Relaxed structures: Cd2ZnS3

Hydrostatic pressure was applied to Cd2ZnS3. The atoms and the lattice relaxed at each pressure.

Cd2ZnS3 (Imm2), relaxed in PBE (VASP):
{"group": "Imm2", "cell": {"a": 4.057, "b": 12.233, "c": 5.793}, "sites": [["Cd", "4d", 0, 0.1633, 0.0014], ["S", "2a", 0, 0, 0.2795], ["S", "4d", 0, 0.342, 0.2334], ["Zn", "2b", 0, 0.5, 0.0009]]}

Cd2ZnS3 (Imm2), relaxed in r2SCAN+D4 (our DFT code):
{"group": "Imm2", "cell": {"a": 3.996, "b": 12.073, "c": 5.724}, "sites": [["Cd", "4d", 0, 0.1633, 0.0021], ["S", "2a", 0, 0, 0.28], ["S", "4d", 0, 0.3422, 0.2328], ["Zn", "2b", 0, 0.5, 0.0003]]}

Cd2ZnS3 (Imm2), at 1.5 GPa, relaxed in PBE (VASP):
{"group": "Imm2", "cell": {"a": 4.022, "b": 12.136, "c": 5.75}, "sites": [["Cd", "4d", 0, 0.1633, 0.0019], ["S", "2a", 0, 0, 0.2797], ["S", "4d", 0, 0.342, 0.2331], ["Zn", "2b", 0, 0.5, 0.0002]]}

Cd2ZnS3 (Imm2), at 1.5 GPa, relaxed in r2SCAN+D4 (our DFT code):
{"group": "Imm2", "cell": {"a": 3.965, "b": 11.99, "c": 5.689}, "sites": [["Cd", "4d", 0, 0.1633, 0.9975], ["S", "2a", 0, 0, 0.7199], ["S", "4d", 0, 0.3423, 0.7674], ["Zn", "2b", 0, 0.5, 0.0002]]}

Cd2ZnS3 (Imm2), at 3 GPa, relaxed in PBE (VASP):
{"group": "Imm2", "cell": {"a": 3.989, "b": 12.049, "c": 5.711}, "sites": [["Cd", "4d", 0, 0.1633, 0.0022], ["S", "2a", 0, 0, 0.2799], ["S", "4d", 0, 0.3421, 0.2329], ["Zn", "2b", 0, 0.5, 0.9998]]}

Cd2ZnS3 (Imm2), at 3 GPa, relaxed in r2SCAN+D4 (our DFT code):
{"group": "Imm2", "cell": {"a": 3.935, "b": 11.914, "c": 5.656}, "sites": [["Cd", "4d", 0, 0.1633, 0.0029], ["S", "2a", 0, 0, 0.2802], ["S", "4d", 0, 0.3423, 0.2323], ["Zn", "2b", 0, 0.5, 0.9994]]}

Cd2ZnS3 (Imm2), at 6 GPa, relaxed in PBE (VASP):
{"group": "Imm2", "cell": {"a": 3.93, "b": 11.899, "c": 5.648}, "sites": [["Cd", "4d", 0, 0.1633, 0.997], ["S", "2a", 0, 0, 0.7198], ["S", "4d", 0, 0.3423, 0.7676], ["Zn", "2b", 0, 0.5, 0.0009]]}

Cd2ZnS3 (Imm2), at 6 GPa, relaxed in r2SCAN+D4 (our DFT code):
{"group": "Imm2", "cell": {"a": 3.882, "b": 11.778, "c": 5.602}, "sites": [["Cd", "4d", 0, 0.1633, 0.9964], ["S", "2a", 0, 0, 0.7197], ["S", "4d", 0, 0.3425, 0.7681], ["Zn", "2b", 0, 0.5, 0.0012]]}
